Relaxed structures: Hf8C5

In Hf8C5, one Hf atom in 16 (3-fold site) was replaced by Ti or Zr. All runs used one cell of 26 atoms, in which the atoms and the lattice relaxed.

Ti substituting for Hf (3-fold site) in Hf8C5 (R-3m), 1 in 16, relaxed in r2SCAN:
{"group": "R3m", "cell": {"a": 6.53, "c": 31.895}, "sites": [["C", "3a", 0, 0, 0.25], ["C", "3a", 0, 0, 0.5002], ["C", "3a", 0, 0, 0.7502], ["C", "3a", 0, 0, 0], ["C", "9b", 0.167, 0.3339, 0.0834], ["C", "9b", 0.1688, 0.3376, 0.5825], ["Hf", "3a", 0, 0, 0.1221], ["Hf", "3a", 0, 0, 0.378], ["Hf", "3a", 0, 0, 0.6215], ["Hf", "9b", 0.0058, 0.5029, 0.1237], ["Hf", "9b", 0.0078, 0.5039, 0.6229], ["Hf", "9b", 0.1698, 0.3395, 0.2098], ["Hf", "9b", 0.1702, 0.3404, 0.71], ["Ti", "3a", 0, 0, 0.8812]]}

Zr substituting for Hf (3-fold site) in Hf8C5 (R-3m), 1 in 16, relaxed in r2SCAN:
{"group": "R3m", "cell": {"a": 6.561, "c": 31.98}, "sites": [["C", "3a", 0, 0, 0.2499], ["C", "3a", 0, 0, 0.4999], ["C", "3a", 0, 0, 0.75], ["C", "3a", 0, 0, 0.9999], ["C", "9b", 0.0001, 0.5, 0.7499], ["C", "9b", 0.0023, 0.5012, 0.2504], ["Hf", "3a", 0, 0, 0.1222], ["Hf", "3a", 0, 0, 0.3777], ["Hf", "3a", 0, 0, 0.6225], ["Hf", "9b", 0.008, 0.504, 0.6232], ["Hf", "9b", 0.0083, 0.5042, 0.123], ["Hf", "9b", 0.1705, 0.341, 0.7101], ["Hf", "9b", 0.1707, 0.3415, 0.2103], ["Zr", "3a", 0, 0, 0.8773]]}

Zr substituting for Hf (3-fold site) in Hf8C5 (R-3m), 1 in 16, relaxed in PBE:
{"group": "R3m", "cell": {"a": 6.578, "c": 32.066}, "sites": [["C", "3a", 0, 0, 0.0001], ["C", "3a", 0, 0, 0.25], ["C", "3a", 0, 0, 0.5001], ["C", "3a", 0, 0, 0.7501], ["C", "9b", 0.1667, 0.3334, 0.5834], ["C", "9b", 0.1676, 0.3353, 0.083], ["Hf", "3a", 0, 0, 0.3774], ["Hf", "3a", 0, 0, 0.6224], ["Hf", "3a", 0, 0, 0.8777], ["Hf", "9b", 0.0077, 0.5038, 0.6232], ["Hf", "9b", 0.008, 0.504, 0.1231], ["Hf", "9b", 0.1706, 0.3412, 0.7102], ["Hf", "9b", 0.1707, 0.3415, 0.2103], ["Zr", "3a", 0, 0, 0.1227]]}
